Relaxed structures: BaSnRhGe2

In BaSnRhGe2, a fraction x of the Sn atoms was replaced by Pb. Every composition used one cell of 10 atoms with 2 of these sites, and the atoms and the lattice relaxed.

BaSnRhGe2 (Fmm2), relaxed in r2SCAN (our DFT code):
{"group": "Fmm2", "cell": {"a": 6.602, "b": 6.616, "c": 10.535}, "sites": [["Ba", "4a", 0, 0, 0.9997], ["Ge", "8b", 0.25, 0.25, 0.2433], ["Rh", "4a", 0, 0, 0.6554], ["Sn", "4a", 0, 0, 0.4035]]}

BaSnRhGe2 (Fmm2), relaxed in PBEsol (our DFT code):
{"group": "Fmm2", "cell": {"a": 6.533, "b": 6.543, "c": 10.463}, "sites": [["Ba", "4a", 0, 0, 0.9992], ["Ge", "8b", 0.25, 0.25, 0.243], ["Rh", "4a", 0, 0, 0.6553], ["Sn", "4a", 0, 0, 0.4049]]}

BaSnRhGe2 (Fmm2), relaxed in BEEF-vdW (VASP):
{"group": "Fmm2", "cell": {"a": 6.688, "b": 6.701, "c": 10.671}, "sites": [["Ba", "4a", 0, 0, 0], ["Ge", "8b", 0.25, 0.25, 0.2433], ["Rh", "4a", 0, 0, 0.6551], ["Sn", "4a", 0, 0, 0.4036]]}

BaSnRhGe2 (Fmm2), relaxed in HSE06 (our DFT code):
{"group": "Fmm2", "cell": {"a": 6.567, "b": 6.579, "c": 10.531}, "sites": [["Ba", "4a", 0, 0, 0.9992], ["Ge", "8b", 0.25, 0.25, 0.2426], ["Rh", "4a", 0, 0, 0.6558], ["Sn", "4a", 0, 0, 0.405]]}

BaSnRhGe2 (Fmm2), relaxed in WC (SIESTA):
{"group": "Fmm2", "cell": {"a": 6.579, "b": 6.591, "c": 10.508}, "sites": [["Ba", "4a", 0, 0, 0.9998], ["Ge", "8b", 0.25, 0.25, 0.243], ["Rh", "4a", 0, 0, 0.6547], ["Sn", "4a", 0, 0, 0.4047]]}

Ba2SnPbRh2Ge4 (Amm2), relaxed in PBEsol (our DFT code):
{"group": "Amm2", "cell": {"a": 6.568, "b": 6.561, "c": 10.553}, "sites": [["Ba", "2a", 0, 0, 0.9961], ["Ba", "2b", 0.5, 0, 0.5023], ["Ge", "8f", 0.2436, 0.2447, 0.2414], ["Pb", "2b", 0.5, 0, 0.9045], ["Rh", "2a", 0, 0, 0.6553], ["Rh", "2b", 0.5, 0, 0.1599], ["Sn", "2a", 0, 0, 0.4067]]}

Ba2SnPbRh2Ge4 (Amm2), relaxed in BEEF-vdW (VASP):
{"group": "Amm2", "cell": {"a": 6.741, "b": 6.725, "c": 10.766}, "sites": [["Ba", "2a", 0, 0, 0.9964], ["Ba", "2b", 0.5, 0, 0.5037], ["Ge", "8f", 0.2425, 0.2436, 0.2415], ["Pb", "2b", 0.5, 0, 0.9032], ["Rh", "2a", 0, 0, 0.6551], ["Rh", "2b", 0.5, 0, 0.1605], ["Sn", "2a", 0, 0, 0.4056]]}

Ba2SnPbRh2Ge4 (Amm2), relaxed in HSE06 (our DFT code):
{"group": "Amm2", "cell": {"a": 6.603, "b": 6.597, "c": 10.618}, "sites": [["Ba", "2a", 0, 0, 0.9957], ["Ba", "2b", 0.5, 0, 0.5028], ["Ge", "8f", 0.243, 0.2442, 0.2411], ["Pb", "2b", 0.5, 0, 0.9047], ["Rh", "2a", 0, 0, 0.6557], ["Rh", "2b", 0.5, 0, 0.1606], ["Sn", "2a", 0, 0, 0.4068]]}

Ba2SnPbRh2Ge4 (Amm2), relaxed in WC (SIESTA):
{"group": "Amm2", "cell": {"a": 6.621, "b": 6.607, "c": 10.591}, "sites": [["Ba", "2a", 0, 0, 0.9967], ["Ba", "2b", 0.5, 0, 0.5029], ["Ge", "8f", 0.2439, 0.2452, 0.2415], ["Pb", "2b", 0.5, 0, 0.9045], ["Rh", "2a", 0, 0, 0.6546], ["Rh", "2b", 0.5, 0, 0.1596], ["Sn", "2a", 0, 0, 0.4063]]}

BaPbRhGe2 (Fmm2), relaxed in r2SCAN (our DFT code):
{"group": "Fmm2", "cell": {"a": 6.657, "b": 6.662, "c": 10.73}, "sites": [["Ba", "4a", 0, 0, 0.9994], ["Ge", "8b", 0.25, 0.25, 0.2401], ["Pb", "4a", 0, 0, 0.4054], ["Rh", "4a", 0, 0, 0.6603]]}

BaPbRhGe2 (Fmm2), relaxed in PBEsol (our DFT code):
{"group": "Fmm2", "cell": {"a": 6.588, "b": 6.591, "c": 10.653}, "sites": [["Ba", "4a", 0, 0, 0.9994], ["Ge", "8b", 0.25, 0.25, 0.2399], ["Pb", "4a", 0, 0, 0.4064], ["Rh", "4a", 0, 0, 0.6598]]}

BaPbRhGe2 (Fmm2), relaxed in HSE06 (our DFT code):
{"group": "Fmm2", "cell": {"a": 6.623, "b": 6.627, "c": 10.719}, "sites": [["Ba", "4a", 0, 0, 0.9994], ["Ge", "8b", 0.25, 0.25, 0.2395], ["Pb", "4a", 0, 0, 0.4065], ["Rh", "4a", 0, 0, 0.6604]]}

BaPbRhGe2 (Fmm2), relaxed in WC (SIESTA):
{"group": "Fmm2", "cell": {"a": 6.634, "b": 6.645, "c": 10.689}, "sites": [["Ba", "4a", 0, 0, 0.9999], ["Ge", "8b", 0.25, 0.25, 0.2399], ["Pb", "4a", 0, 0, 0.4063], ["Rh", "4a", 0, 0, 0.6593]]}
